SrCd2F6 (P-3m1)

This crystal was built from SrCa2F6 (P-3m1; itself made from CaF2 by substitution) by replacing Ca by Cd.

PBEsol: plane-wave DFT (our DFT code), gave the structure
HSE06@PBE: hybrid DFT (GPAW), at the PBEsol geometry
SevenNet-l3i5: machine-learned potential, relaxed for itself
revPBE+D3(BJ): plane-wave DFT (VASP), relaxed for itself

Computing times, on virtual CPUs of a shared Intel Xeon (Granite Rapids) server
Method | k-points | One run
PBEsol (our DFT code) | 8×8×3 | 8.9 s on 1 CPU
revPBE+D3(BJ) (VASP) | 8×8×3 | not given
HSE06@PBE (GPAW) | 4×4×2 | not given
SevenNet-l3i5 | n/a | under 1 s on 1 CPU
One run is the wall time to compute the 9-atom cell from scratch, at fixed geometry with those k-points, plus any analysis of its bands, orbitals and charges, which differs between methods.

Property | Method and value
Band gap (eV) | PBEsol gives 3.64, HSE06@PBE gives 5.79, revPBE+D3(BJ) gives 3.69
Formation energy (eV/atom) | PBEsol gives −2.751, SevenNet-l3i5 gives −2.805, revPBE+D3(BJ) gives −2.707
Volume per atom (Å³) | PBEsol gives 13.94, SevenNet-l3i5 gives 14.77, revPBE+D3(BJ) gives 14.74
Mean static permittivity | PBEsol gives 8.9
Bulk modulus (GPa) | PBEsol gives 94, SevenNet-l3i5 gives 85
Harmonic-mean electron mass (m_e) | PBEsol gives 0.500, revPBE+D3(BJ) gives 0.534
Long-wavelength refractive index | PBEsol gives 1.64
Shear modulus (GPa) | PBEsol gives 30, SevenNet-l3i5 gives 26

In PBEsol the gap is indirect.

At 0 K, PBEsol finds no imaginary vibration at the zone centre.

The crystal is trigonal (P-3m1). Its primitive cell in fractional coordinates:
a, b, c = 3.91, 3.91, 9.475 Å; α, β, γ = 90°, 90°, 120°
F 0.3333 0.6667 0.596
F 0 0 0.7642
F 0 0 0.2358
F 0.6667 0.3333 0.404
F 0.6667 0.3333 0.9181
F 0.3333 0.6667 0.0819
Cd 0.3333 0.6667 0.8418
Cd 0.6667 0.3333 0.1582
Sr 0 0 0.5

Sr has 8 F at 2.43 to 2.50 Å; Cd has 8 F at 2.28 to 2.37 Å.